Relaxed structures: AgInSn2

In AgInSn2, every Sn atom was replaced by Ga, Sb or Bi. Each began in the structure of AgInSn2, and the atoms and the lattice relaxed within its symmetry.

AgInSn2 (C2/m), unstable to distortion according to a learned potential, relaxed in r2SCAN (VASP):
{"group": "C2/m", "cell": {"a": 12.453, "b": 3.176, "c": 5.473, "beta": 113.79}, "sites": [["Ag", "2b", 0, 0.5, 0], ["In", "2c", 0, 0, 0.5], ["Sn", "4i", 0.2202, 0, 0.2226]]}

AgInSn2 (C2/m), unstable to distortion according to a learned potential, relaxed in AM05 (SIESTA):
{"group": "C2/m", "cell": {"a": 12.037, "b": 3.204, "c": 5.426, "beta": 112.5}, "sites": [["Ag", "2b", 0, 0.5, 0], ["In", "2c", 0, 0, 0.5], ["Sn", "4i", 0.2237, 0, 0.2269]]}

AgInGa2 (C2/m), unstable to distortion according to a learned potential, relaxed in PBE (VASP):
{"group": "C2/m", "cell": {"a": 11.075, "b": 2.998, "c": 5.114, "beta": 104.47}, "sites": [["Ag", "2b", 0, 0.5, 0], ["Ga", "4i", 0.2341, 0, 0.2386], ["In", "2c", 0, 0, 0.5]]}

AgInGa2 (C2/m), unstable to distortion according to a learned potential, relaxed in AM05 (SIESTA):
{"group": "C2/m", "cell": {"a": 10.509, "b": 2.971, "c": 5.032, "beta": 101.41}, "sites": [["Ag", "2b", 0, 0.5, 0], ["Ga", "4i", 0.2381, 0, 0.237], ["In", "2c", 0, 0, 0.5]]}

AgInSb2 (C2/m), unstable to distortion according to a learned potential, relaxed in r2SCAN (VASP):
{"group": "C2/m", "cell": {"a": 12.617, "b": 3.164, "c": 5.703, "beta": 116.59}, "sites": [["Ag", "2b", 0, 0.5, 0], ["In", "2c", 0, 0, 0.5], ["Sb", "4i", 0.218, 0, 0.218]]}

AgInSb2 (C2/m), unstable to distortion according to a learned potential, relaxed in AM05 (SIESTA):
{"group": "C2/m", "cell": {"a": 12.336, "b": 3.237, "c": 5.528, "beta": 116.58}, "sites": [["Ag", "2b", 0, 0.5, 0], ["In", "2c", 0, 0, 0.5], ["Sb", "4i", 0.2215, 0, 0.2214]]}

AgInBi2 (started in Immm), unstable to distortion according to a learned potential, relaxed in AM05 (SIESTA):
{"group": "C2/m", "cell": {"a": 14.317, "b": 3.571, "c": 4.541, "beta": 108.43}, "sites": [["Ag", "2b", 0, 0.5, 0], ["Bi", "4i", 0.1827, 0, 0.183], ["In", "2c", 0, 0, 0.5]]}

AgInBi2 (C2/m), held on the lattice of AgInSn2, relaxed in PBE (VASP):
{"group": "C2/m", "cell": {"a": 12.567, "b": 3.259, "c": 5.525, "beta": 115.78}, "sites": [["Ag", "2b", 0, 0.5, 0], ["Bi", "4i", 0.2207, 0, 0.221], ["In", "2c", 0, 0, 0.5]]}

AgInBi2 (C2/m), held on the lattice of AgInSn2, relaxed in r2SCAN (VASP):
{"group": "C2/m", "cell": {"a": 12.456, "b": 3.176, "c": 5.471, "beta": 113.73}, "sites": [["Ag", "2b", 0, 0.5, 0], ["Bi", "4i", 0.2187, 0, 0.2216], ["In", "2c", 0, 0, 0.5]]}

AgInBi2 (C2/m), held on the lattice of AgInSn2, relaxed in AM05 (SIESTA):
{"group": "C2/m", "cell": {"a": 12.034, "b": 3.205, "c": 5.427, "beta": 112.52}, "sites": [["Ag", "2b", 0, 0.5, 0], ["Bi", "4i", 0.2228, 0, 0.2265], ["In", "2c", 0, 0, 0.5]]}
